Relaxed structures: MoO2Br2

The amount of Cl in a sheet of MoO2Br2 was varied, by putting it in place of one O atom (site 2 of 2) in cells of 20 and 10 atoms. In each cell the atoms and the in-plane lattice relaxed.

A sheet of MoO2Br2, relaxed in PBE (GPAW):
10
Lattice="3.983 0 0 0 7.7752 0 0 0 17.8636" pbc="T T F"
Br 3.864 3.528 6.516
Br 0.119 7.415 6.516
O 3.942 1.714 8.932
O 1.971 3.719 8.932
Mo 0.257 3.874 8.932
O 0.041 5.601 8.932
O 2.012 7.606 8.932
Mo 3.726 7.762 8.932
Br 3.864 3.528 11.348
Br 0.119 7.415 11.348

Cl substituting for O (site 2 of 2) in a sheet of MoO2Br2, 12.5% Cl, spin-polarized, relaxed in PBE (GPAW):
20
Lattice="7.7674 -0.0038 0 -3.8908 8.2259 0 0 0 17.8636" pbc="T T F"
Br 4.069 0.008 6.495
Br -0.205 3.594 6.487
Br 3.673 3.886 6.497
Br -3.676 7.882 6.478
O 1.997 0.012 8.932
Mo 3.719 0.24 8.932
O -0.036 1.669 8.932
O 3.919 1.969 8.932
Mo 0.166 3.427 8.932
O 1.885 3.649 8.932
O 5.749 3.872 8.932
Mo 4.04 4.103 8.932
Cl 0.003 5.922 8.932
O 3.886 5.928 8.932
Mo 3.719 7.867 8.932
O 2.004 8.029 8.932
Br 4.069 0.008 11.369
Br -0.205 3.594 11.376
Br 3.673 3.886 11.366
Br -3.676 7.882 11.386

Cl substituting for O (site 2 of 2) in a sheet of MoO2Br2, 25% Cl, spin-polarized, relaxed in PBE (GPAW):
10
Lattice="4.1089 0.4273 0 0.8873 10.0635 0 0 0 17.8636" pbc="T T F"
Br 4.045 4.718 6.492
Br 1.58 9.771 6.809
Mo 0.122 0.677 8.932
O 2.543 0.877 8.932
O 0.286 2.413 8.932
Mo 0.397 4.465 8.932
O 2.082 4.565 8.932
Cl 3.933 7.12 8.932
Br 1.58 9.771 11.054
Br 4.045 4.718 11.371
